Relaxed structures: In4Ga2PAs5

In In4Ga2PAs5, a fraction x of the Ga atoms was replaced by Al. Every composition used one cell of 12 atoms with 2 of these sites, and the atoms and the lattice relaxed.

In4AlGaPAs5 (Cm), relaxed in PBE (CP2K):
{"group": "Cm", "cell": {"a": 18.587, "b": 4.25, "c": 8.478, "beta": 103.21}, "sites": [["Al", "2a", 0.4981, 0.5, 0.9924], ["As", "2a", 0.0731, 0.5, 0.0334], ["As", "2a", 0.0738, 0.5, 0.5392], ["As", "2a", 0.2501, 0, 0.3765], ["As", "2a", 0.2516, 0, 0.8734], ["As", "2a", 0.426, 0.5, 0.2129], ["Ga", "2a", 0.4983, 0.5, 0.5078], ["In", "2a", 0.1615, 0.5, 0.3305], ["In", "2a", 0.1639, 0.5, 0.8313], ["In", "2a", 0.3376, 0, 0.1692], ["In", "2a", 0.3411, 0, 0.6695], ["P", "2a", 0.4249, 0.5, 0.7139]]}

In4Al2PAs5 (Cm), relaxed in PBE (CP2K):
{"group": "Cm", "cell": {"a": 18.536, "b": 4.246, "c": 8.47, "beta": 103.21}, "sites": [["Al", "2a", 0.4979, 0.5, 0.5059], ["Al", "2a", 0.4984, 0.5, 0.9922], ["As", "2a", 0.0722, 0.5, 0.5386], ["As", "2a", 0.0733, 0.5, 0.0341], ["As", "2a", 0.2501, 0, 0.3775], ["As", "2a", 0.2517, 0, 0.8735], ["As", "2a", 0.4265, 0.5, 0.2133], ["In", "2a", 0.1612, 0.5, 0.332], ["In", "2a", 0.1636, 0.5, 0.8303], ["In", "2a", 0.3376, 0, 0.1697], ["In", "2a", 0.3416, 0, 0.6701], ["P", "2a", 0.4259, 0.5, 0.7129]]}
